Crystal record: YSbS3 (P21/m)

The starting structure is a calculated one from the Alexandria database (agm005784433).

How was it computed?
We optimised the atoms and lattice with plane-wave r2SCAN in our DFT code, keeping the symmetry. We then ran the hybrid HSE06 (VASP) on the result. For comparison we relaxed it with PBEsol (our DFT code) and the machine-learned potential PET-OMAD-S.

Computing times, on virtual CPUs of a shared AMD EPYC server
Method | k-points | One run
r2SCAN (our DFT code) | 4×7×4 | 59 s on 1 CPU
PBEsol (our DFT code) | 4×7×4 | 36 s on 1 CPU
r2SCAN+SOC (our DFT code) | 4×7×4 | 1.7 min on 2 CPUs
HSE06 (VASP) | 2×4×2 | not given
DD-r2SCANH (our DFT code) | 2×4×2 | 75 s on 1 CPU
PET-OMAD-S | n/a | under 1 s on 1 CPU
One run is the wall time to compute the 10-atom cell from scratch, at fixed geometry with those k-points, plus any analysis of its bands, orbitals and charges, which differs between methods. One run of DD-r2SCANH (our DFT code) leaves out the run for its permittivity.

Spin-orbit coupling is left out of the properties listed below, though the crystal holds Sb. The formation energy's elemental references include the S8 molecule.

Where are the atoms?
The crystal is monoclinic (P21/m). Its primitive cell in extended XYZ format, in Å:
10
Lattice="7.5507 0 -0.192 0 4.0116 0 -0.396 0 7.7154" pbc="T T T"
S 0.726 3.009 4.806
S 6.428 1.003 2.718
S 3.349 3.009 2.477
S 3.806 1.003 5.046
S 5.746 3.009 7.348
S 1.409 1.003 0.175
Y 0.543 3.009 1.827
Y 6.612 1.003 5.697
Sb 2.756 3.009 6.258
Sb 4.399 1.003 1.265

Y has 7 S at 2.74 to 2.98 Å; Sb has 3 S at 2.50 to 2.57 Å.

What does the calculation predict?
Property | r2SCAN | HSE06 | PBEsol | PET-OMAD-S
Band gap (eV) | 1.01 | 1.36 | 0.70 | n/a
Formation energy (eV/atom) | −1.345 | n/a | −1.212 | −1.212
Volume per atom (Å³) | 23.34 | n/a | 22.30 | 22.28
Bulk modulus (GPa) | n/a | n/a | 64 | 62
Harmonic-mean electron mass (m_e) | n/a | n/a | 0.731 | n/a
Harmonic-mean hole mass (m_e) | 0.72 | n/a | 0.61 | n/a

In r2SCAN the gap is indirect; the valence edge is mainly S p; the conduction edge is mainly Sb p and S p.

What is known of its stability?
At 0 K, r2SCAN finds no imaginary vibration at the zone centre.